Relaxed structures: TaNbC2

In TaNbC2, every Ta atom was replaced by V or W. Each began in the structure of TaNbC2, and the atoms and the lattice relaxed within its symmetry.

VNbC2 (R-3m), relaxed in PBE (Quantum ESPRESSO):
{"group": "R-3m", "cell": {"a": 3.074, "c": 29.828}, "sites": [["C", "3a", 0, 0, 0], ["C", "3b", 0, 0, 0.5], ["C", "6c", 0, 0, 0.2556], ["Nb", "6c", 0, 0, 0.1221], ["V", "6c", 0, 0, 0.3725]]}

WNbC2 (R-3m), relaxed in PBE (Quantum ESPRESSO):
{"group": "R-3m", "cell": {"a": 3.134, "c": 30.706}, "sites": [["C", "3a", 0, 0, 0], ["C", "3b", 0, 0, 0.5], ["C", "6c", 0, 0, 0.2526], ["Nb", "6c", 0, 0, 0.1238], ["W", "6c", 0, 0, 0.3755]]}

WNbC2 (R-3m), held on the lattice of TaNbC2, relaxed in PBE (Quantum ESPRESSO):
{"group": "R-3m", "cell": {"a": 3.169, "c": 31.042}, "sites": [["C", "3a", 0, 0, 0], ["C", "3b", 0, 0, 0.5], ["C", "6c", 0, 0, 0.2528], ["Nb", "6c", 0, 0, 0.1235], ["W", "6c", 0, 0, 0.3758]]}
